Relaxed structures: TiSi2C3

Films of TiSi2C3 with (11-20) faces were cut to different thicknesses. Each has the bulk's composition, and bare surfaces. Indices refer to the conventional cell of the ordered crystal (P3m1). The in-plane lattice was held at the bulk's, and all atoms relaxed.

TiSi2C3 (P3m1), relaxed in r2SCAN+rVV10:
{"group": "P3m1", "cell": {"a": 3.142, "c": 7.855}, "sites": [["C", "1a", 0, 0, 0.3493], ["C", "1b", "1/3", "2/3", 0.9831], ["C", "1c", "2/3", "1/3", 0.6659], ["Si", "1b", "1/3", "2/3", 0.7438], ["Si", "1c", "2/3", "1/3", 0.423], ["Ti", "1a", 0, 0, 0.0849]]}

The (11-20) surface of TiSi2C3 (P3m1), 4.7 Å film, relaxed in r2SCAN:
18
Lattice="7.8675 0 0 0 5.449 0 0 0 16.138" pbc="T T F"
Ti 7.267 4.642 6.369
C 2.638 0.903 6.506
C 0.124 2.792 6.458
C 5.32 4.643 6.603
Si 4.415 0.744 6.751
Si 1.862 2.514 6.763
C 0.118 0.029 8.069
C 5.1 1.886 8.069
Ti 7.185 1.884 8.069
C 2.675 3.66 8.069
Si 4.587 3.68 8.069
Si 1.991 5.428 8.069
Si 4.415 0.744 9.387
Si 1.862 2.514 9.375
C 5.32 4.643 9.535
C 2.638 0.903 9.632
C 0.124 2.792 9.68
Ti 7.267 4.642 9.769

The (11-20) surface of TiSi2C3 (P3m1), 4.7 Å film, relaxed in PBEsol:
18
Lattice="7.8501 0 0 0 5.4352 0 0 0 16.138" pbc="T T F"
Ti 7.266 4.644 6.372
C 2.623 0.887 6.494
C 0.111 2.791 6.464
C 5.327 4.629 6.604
Si 4.405 0.737 6.752
Si 1.851 2.502 6.769
C 0.111 0.038 8.069
C 5.083 1.88 8.069
Ti 7.159 1.887 8.069
C 2.672 3.647 8.069
Si 4.583 3.675 8.069
Si 1.989 5.412 8.069
Si 4.405 0.737 9.386
Si 1.851 2.502 9.37
C 5.327 4.629 9.534
C 2.623 0.887 9.644
C 0.111 2.791 9.674
Ti 7.266 4.644 9.766

The (11-20) surface of TiSi2C3 (P3m1), 4.7 Å film, relaxed in r2SCAN+rVV10:
18
Lattice="7.8512 0 0 0 5.4391 0 0 0 16.138" pbc="T T F"
Ti 7.256 4.641 6.365
C 2.63 0.898 6.503
C 0.121 2.788 6.454
C 5.31 4.628 6.599
Si 4.407 0.739 6.748
Si 1.858 2.511 6.76
C 0.114 0.032 8.069
C 5.088 1.878 8.069
Ti 7.169 1.889 8.069
C 2.67 3.653 8.069
Si 4.579 3.672 8.069
Si 1.986 5.419 8.069
Si 4.407 0.739 9.39
Si 1.858 2.511 9.378
C 5.31 4.628 9.539
C 2.63 0.898 9.635
C 0.121 2.788 9.684
Ti 7.256 4.641 9.773

The (11-20) surface of TiSi2C3 (P3m1), 6.3 Å film, relaxed in r2SCAN:
24
Lattice="7.8675 0 0 0 5.449 0 0 0 17.707" pbc="T T F"
Ti 7.264 4.623 6.345
C 0.122 2.787 6.447
C 2.659 0.914 6.557
C 5.327 4.644 6.65
Si 4.427 0.743 6.843
Si 1.855 2.51 6.82
C 0.125 0.035 8.012
Ti 7.189 1.875 8.027
C 2.648 3.634 8.047
Si 4.553 3.647 8.015
Si 1.986 5.41 8.003
C 5.117 1.872 8.08
C 5.117 4.596 9.627
C 2.648 0.91 9.66
Si 4.553 0.923 9.692
Si 1.986 2.685 9.704
C 0.125 2.759 9.695
Ti 7.189 4.599 9.68
Si 4.427 3.468 10.864
Si 1.855 5.235 10.887
C 5.327 1.92 11.057
C 2.659 3.638 11.15
C 0.122 0.062 11.26
Ti 7.264 1.899 11.362

The (11-20) surface of TiSi2C3 (P3m1), 6.3 Å film, relaxed in PBEsol:
24
Lattice="7.8501 0 0 0 5.4352 0 0 0 17.707" pbc="T T F"
Ti 7.263 4.627 6.355
C 2.644 0.898 6.544
C 0.105 2.787 6.457
C 5.335 4.627 6.654
Si 4.417 0.734 6.846
Si 1.837 2.494 6.837
C 0.124 0.049 8.02
Ti 7.167 1.882 8.039
Si 4.547 3.637 8.021
Si 1.986 5.394 8.012
C 5.105 1.863 8.085
C 2.645 3.62 8.053
C 5.105 4.581 9.622
C 2.645 0.903 9.655
Si 4.547 0.919 9.686
Si 1.986 2.676 9.695
C 0.124 2.767 9.687
Ti 7.167 4.599 9.668
Si 4.417 3.452 10.861
Si 1.837 5.211 10.87
C 5.335 1.909 11.053
C 2.644 3.616 11.163
C 0.105 0.069 11.25
Ti 7.263 1.909 11.352

The (11-20) surface of TiSi2C3 (P3m1), 6.3 Å film, relaxed in r2SCAN+rVV10:
24
Lattice="7.8512 0 0 0 5.4391 0 0 0 17.707" pbc="T T F"
Ti 7.254 4.621 6.342
C 0.119 2.781 6.442
C 2.651 0.909 6.553
C 5.318 4.631 6.647
Si 4.419 0.74 6.839
Si 1.851 2.508 6.817
C 0.123 0.035 8.014
Ti 7.173 1.875 8.027
C 2.642 3.627 8.049
Si 4.545 3.64 8.016
Si 1.982 5.401 8.005
C 5.106 1.866 8.082
C 5.106 4.585 9.625
C 2.642 0.908 9.658
Si 4.545 0.92 9.691
Si 1.982 2.682 9.702
C 0.123 2.755 9.693
Ti 7.173 4.594 9.68
Si 4.419 3.46 10.868
Si 1.851 5.227 10.89
C 5.318 1.912 11.06
C 2.651 3.629 11.154
C 0.119 0.062 11.265
Ti 7.254 1.901 11.365

The (11-20) surface of TiSi2C3 (P3m1), 7.8 Å film, relaxed in r2SCAN:
30
Lattice="7.8675 0 0 0 5.449 0 0 0 19.276" pbc="T T F"
Ti 7.26 4.621 6.322
C 0.149 2.793 6.404
C 2.671 0.91 6.556
C 5.335 4.626 6.664
Si 4.432 0.728 6.845
Si 1.873 2.509 6.798
C 0.119 0.033 7.991
Ti 7.194 1.871 7.969
Si 1.987 5.426 8.039
C 5.123 1.866 8.099
C 2.648 3.642 8.059
Si 4.554 3.651 8.067
C 2.595 0.876 9.638
Si 4.511 0.903 9.638
Si 1.99 2.703 9.638
C 0.113 2.752 9.638
C 5.089 4.55 9.638
Ti 7.187 4.598 9.638
C 5.123 1.866 11.177
C 2.648 3.642 11.217
Si 4.554 3.651 11.209
Si 1.987 5.426 11.237
C 0.119 0.033 11.285
Ti 7.194 1.871 11.307
Si 4.432 0.728 12.431
Si 1.873 2.509 12.478
C 5.335 4.626 12.612
C 2.671 0.91 12.72
C 0.149 2.793 12.872
Ti 7.26 4.621 12.955

The (11-20) surface of TiSi2C3 (P3m1), 7.8 Å film, relaxed in PBEsol:
30
Lattice="7.8501 0 0 0 5.4352 0 0 0 19.276" pbc="T T F"
Ti 7.258 4.622 6.335
C 0.133 2.791 6.415
C 2.658 0.894 6.547
C 5.342 4.608 6.669
Si 1.856 2.493 6.817
Si 4.423 0.719 6.852
C 0.115 0.044 8.003
Ti 7.173 1.875 7.982
Si 1.985 5.41 8.047
C 5.114 1.86 8.104
C 2.645 3.63 8.063
Si 4.548 3.641 8.071
C 2.591 0.872 9.638
Si 4.504 0.898 9.638
Si 1.988 2.695 9.638
C 0.111 2.756 9.638
C 5.079 4.537 9.638
Ti 7.165 4.596 9.638
C 5.114 1.86 11.172
C 2.645 3.63 11.213
Si 4.548 3.641 11.205
Si 1.985 5.41 11.229
C 0.115 0.044 11.273
Ti 7.173 1.875 11.294
Si 4.423 0.719 12.424
Si 1.856 2.493 12.46
C 5.342 4.608 12.607
C 2.658 0.894 12.729
C 0.133 2.791 12.861
Ti 7.258 4.622 12.941

The (11-20) surface of TiSi2C3 (P3m1), 7.8 Å film, relaxed in r2SCAN+rVV10:
30
Lattice="7.8512 0 0 0 5.4391 0 0 0 19.276" pbc="T T F"
Ti 7.249 4.618 6.318
C 0.146 2.788 6.401
C 2.664 0.905 6.553
C 5.326 4.613 6.662
Si 4.425 0.725 6.842
Si 1.869 2.506 6.796
C 0.116 0.034 7.993
Ti 7.178 1.871 7.97
Si 1.982 5.417 8.041
C 5.112 1.86 8.1
C 2.642 3.635 8.061
Si 4.546 3.643 8.068
C 2.59 0.875 9.638
Si 4.503 0.9 9.638
C 0.111 2.747 9.638
Si 1.986 2.699 9.638
C 5.079 4.54 9.638
Ti 7.171 4.592 9.638
C 5.112 1.86 11.176
C 2.642 3.635 11.215
Si 4.546 3.643 11.209
Si 1.982 5.417 11.235
C 0.116 0.034 11.283
Ti 7.178 1.871 11.306
Si 4.425 0.725 12.434
Si 1.869 2.506 12.48
C 5.326 4.613 12.614
C 2.664 0.905 12.723
C 0.146 2.788 12.876
Ti 7.249 4.618 12.958

The (11-20) surface of TiSi2C3 (P3m1), 9.4 Å film, relaxed in r2SCAN:
36
Lattice="7.8675 0 0 0 5.449 0 0 0 20.8451" pbc="T T F"
Ti 7.261 4.614 6.303
C 0.163 2.796 6.388
C 2.692 0.915 6.569
C 5.344 4.619 6.691
Si 1.885 2.512 6.801
Si 4.45 0.73 6.867
Ti 7.194 1.866 7.942
C 0.137 0.038 7.952
Si 1.996 5.423 8.033
C 5.132 1.863 8.12
C 2.648 3.638 8.066
Si 4.553 3.642 8.084
C 2.597 0.89 9.642
C 0.094 2.738 9.621
Ti 7.186 4.586 9.575
Si 4.509 0.908 9.678
Si 1.975 2.705 9.66
C 5.094 4.557 9.657
C 0.094 0.014 11.224
C 5.094 1.832 11.188
C 2.597 3.615 11.203
Si 4.509 3.633 11.167
Si 1.975 5.43 11.185
Ti 7.186 1.862 11.27
C 5.132 4.587 12.725
C 2.648 0.914 12.779
Si 4.553 0.917 12.761
Si 1.996 2.699 12.812
C 0.137 2.762 12.893
Ti 7.194 4.59 12.903
Si 4.45 3.454 13.978
Si 1.885 5.236 14.044
C 5.344 1.895 14.154
C 2.692 3.639 14.276
C 0.163 0.071 14.457
Ti 7.261 1.89 14.542

The (11-20) surface of TiSi2C3 (P3m1), 9.4 Å film, relaxed in PBEsol:
36
Lattice="7.8501 0 0 0 5.4352 0 0 0 20.8451" pbc="T T F"
Ti 7.258 4.614 6.318
C 0.147 2.793 6.401
C 2.68 0.9 6.563
C 5.35 4.6 6.7
Si 1.869 2.496 6.821
Si 4.442 0.721 6.875
C 0.134 0.048 7.964
Ti 7.173 1.869 7.957
Si 1.994 5.407 8.044
C 5.123 1.856 8.128
C 2.644 3.626 8.074
Si 4.546 3.631 8.092
C 2.592 0.886 9.643
C 0.088 2.74 9.625
Ti 7.165 4.583 9.575
Si 4.502 0.905 9.678
Si 1.97 2.697 9.661
C 5.086 4.545 9.658
C 0.088 0.022 11.22
C 5.086 1.828 11.187
C 2.592 3.604 11.202
Si 4.502 3.622 11.167
Si 1.97 5.414 11.184
Ti 7.165 1.865 11.27
C 5.123 4.574 12.717
C 2.644 0.908 12.771
Si 4.546 0.913 12.753
Si 1.994 2.689 12.801
C 0.134 2.766 12.881
Ti 7.173 4.587 12.888
Si 4.442 3.438 13.97
Si 1.869 5.213 14.024
C 5.35 1.883 14.145
C 2.68 3.617 14.282
C 0.147 0.076 14.444
Ti 7.258 1.897 14.527

The (11-20) surface of TiSi2C3 (P3m1), 9.4 Å film, relaxed in r2SCAN+rVV10:
36
Lattice="7.8512 0 0 0 5.4391 0 0 0 20.8451" pbc="T T F"
Ti 7.25 4.612 6.3
C 0.16 2.791 6.384
C 2.684 0.91 6.567
C 5.335 4.606 6.689
Si 1.881 2.509 6.799
Si 4.442 0.727 6.864
Ti 7.178 1.865 7.943
C 0.134 0.039 7.955
Si 1.991 5.414 8.036
C 5.121 1.857 8.122
C 2.642 3.631 8.069
Si 4.544 3.634 8.085
C 2.592 0.888 9.643
C 0.092 2.734 9.62
Ti 7.17 4.58 9.576
Si 4.501 0.906 9.678
Si 1.971 2.701 9.66
C 5.084 4.547 9.657
C 0.092 0.015 11.225
C 5.084 1.828 11.188
C 2.592 3.608 11.202
Si 4.501 3.625 11.167
Si 1.971 5.42 11.185
Ti 7.17 1.861 11.269
C 5.121 4.576 12.723
C 2.642 0.912 12.776
Si 4.544 0.914 12.76
Si 1.991 2.694 12.809
C 0.134 2.758 12.891
Ti 7.178 4.585 12.902
Si 4.442 3.446 13.981
Si 1.881 5.229 14.046
C 5.335 1.887 14.156
C 2.684 3.63 14.278
C 0.16 0.071 14.461
Ti 7.25 1.892 14.545
